Computed properties of CuGaAsCl (R3m)

The starting structure is that of CdS (F-43m), with S replaced by equal parts of As and Cl and Cd replaced by equal parts of Cu and Ga in one ordered arrangement.

How was it computed?
VASP relaxed the cell in PBE+D3(BJ), with PBE PAW potentials (Cl, Cu, Ga_d, As), a 500 eV cutoff, Gaussian smearing of 0.1 eV.

Computing times, on virtual CPUs of a shared Intel Xeon (Granite Rapids) server
Method | k-points | One run
PBE+D3(BJ) (VASP) | 10×10×10 | not given
r2SCAN+D3(BJ) (our DFT code) | 10×10×10 | 2.6 min on 1 CPU
HSE06 (our DFT code) | 6×6×6 | 3.5 min on 2 CPUs
One run is the wall time to compute the 4-atom cell from scratch, at fixed geometry with those k-points, plus any analysis of its bands, orbitals and charges, which differs between methods.

A machine-learned potential finds that this structure, once disturbed, distorts and gains at least 125 meV per atom. The density of states is a broadened average over interpolated bands, and can be 20% or more from the value at the Fermi level itself. The Fermi velocity is from interpolated bands, which at times puts it 10 to 20% too low.

What does the calculation predict?
Property | PBE+D3(BJ)
Formation energy (eV/atom) | −0.047
Volume per atom (Å³) | 23.30
Density of states at E_F (states/eV per atom) | 0.44
Mean Fermi velocity (10⁵ m/s) | 3.9

It has no band gap in PBE+D3(BJ). With 14×14×14 k-points in place of 10×10×10, PBE+D3(BJ) gives a density of states at E_F of 0.48 states/eV per atom.

Where are the atoms?
The crystal is trigonal (R3m). Its primitive cell in extended XYZ format, in Å:
4
Lattice="-4.0476 0 0 2.0238 -3.5053 0 2.0238 1.1684 6.5685" pbc="T T T"
Cl -2.024 -1.168 0.851
Cu 2.024 -1.168 3.857
Ga 0 -2.337 6.244
As 0 -2.337 3.828